Relaxed structures: Ni3GeSi2

The outermost plane of Ni on both faces of a (001) film of Ni3GeSi2 was replaced by Co, Pd or Pt. The film has 12 atoms in its cell. They relaxed, at the in-plane lattice that an earlier step gave it.

A (001) film of Ni3GeSi2, about 8 Å thick ({101} on the underlying tetragonal axes), relaxed in PBEsol (our DFT code):
12
Lattice="5.7035 0 0 0 3.1444 0 0 0 20.2951" pbc="T T F"
Ni 1.225 0.786 6.858
Si 2.694 2.358 7.34
Ge 4.766 0.786 7.582
Ni 0.729 2.358 8.769
Ni 2.809 0.786 9.158
Si 4.367 2.358 9.851
Si 0.724 0.786 10.444
Ni 2.282 2.358 11.137
Ni 4.362 0.786 11.526
Ge 0.325 2.358 12.713
Si 2.397 0.786 12.955
Ni 3.866 2.358 13.437

A (001) film of Ni3GeSi2, about 8 Å thick ({101} on the underlying tetragonal axes), relaxed in optB88-vdW (CP2K):
12
Lattice="5.7035 0 0 0 3.1444 0 0 0 20.2951" pbc="T T F"
Ni 1.132 0.786 6.679
Si 2.592 2.358 7.232
Ge 4.666 0.786 7.403
Ni 0.67 2.358 8.708
Ni 2.769 0.786 9.104
Si 4.344 2.358 9.868
Si 0.747 0.786 10.427
Ni 2.322 2.358 11.191
Ni 4.421 0.786 11.587
Ge 0.425 2.358 12.892
Si 2.499 0.786 13.064
Ni 3.959 2.358 13.616

A (001) film of Ni3GeSi2, about 8 Å thick ({101} on the underlying tetragonal axes), with Co for the outermost Ni, spin-polarized, relaxed in PBEsol (our DFT code):
12
Lattice="5.7035 0 0 0 3.1444 0 0 0 19.5782" pbc="T T F"
Co 1.235 0.786 6.485
Si 2.692 2.358 6.939
Ge 4.804 0.786 7.244
Ni 0.736 2.358 8.418
Ni 2.794 0.786 8.746
Si 4.366 2.358 9.501
Si 0.725 0.786 10.077
Ni 2.297 2.358 10.833
Ni 4.355 0.786 11.16
Ge 0.287 2.358 12.335
Si 2.399 0.786 12.639
Co 3.856 2.358 13.093

A (001) film of Ni3GeSi2, about 8 Å thick ({101} on the underlying tetragonal axes), with Pd for the outermost Ni, relaxed in PBEsol (our DFT code):
12
Lattice="5.7035 0 0 0 3.1444 0 0 0 19.5782" pbc="T T F"
Pd 1.223 0.786 6.205
Si 2.73 2.358 7.029
Ge 4.742 0.786 7.213
Ni 0.723 2.358 8.391
Ni 2.804 0.786 8.832
Si 4.369 2.358 9.498
Si 0.722 0.786 10.08
Ni 2.287 2.358 10.746
Ni 4.368 0.786 11.187
Ge 0.349 2.358 12.365
Si 2.361 0.786 12.55
Pd 3.868 2.358 13.373

A (001) film of Ni3GeSi2, about 8 Å thick ({101} on the underlying tetragonal axes), with Pt for the outermost Ni, relaxed in PBEsol (our DFT code):
12
Lattice="5.7035 0 0 0 3.1444 0 0 0 19.5782" pbc="T T F"
Pt 1.157 0.786 6.218
Si 2.692 2.358 6.928
Ge 4.678 0.786 7.213
Ni 0.689 2.358 8.38
Ni 2.777 0.786 8.807
Si 4.356 2.358 9.508
Si 0.735 0.786 10.07
Ni 2.314 2.358 10.771
Ni 4.402 0.786 11.198
Ge 0.413 2.358 12.365
Si 2.399 0.786 12.65
Pt 3.934 2.358 13.36

A (001) film of Ni3GeSi2, about 8 Å thick ({101} on the underlying tetragonal axes), with Pt for the outermost Ni, relaxed in optB88-vdW (CP2K):
12
Lattice="5.7035 0 0 0 3.1444 0 0 0 19.5782" pbc="T T F"
Pt 1.068 0.786 5.975
Si 2.572 2.358 6.829
Ge 4.591 0.786 7.036
Ni 0.634 2.358 8.316
Ni 2.734 0.786 8.747
Si 4.335 2.358 9.525
Si 0.756 0.786 10.053
Ni 2.357 2.358 10.831
Ni 4.457 0.786 11.262
Ge 0.5 2.358 12.542
Si 2.519 0.786 12.75
Pt 4.023 2.358 13.604
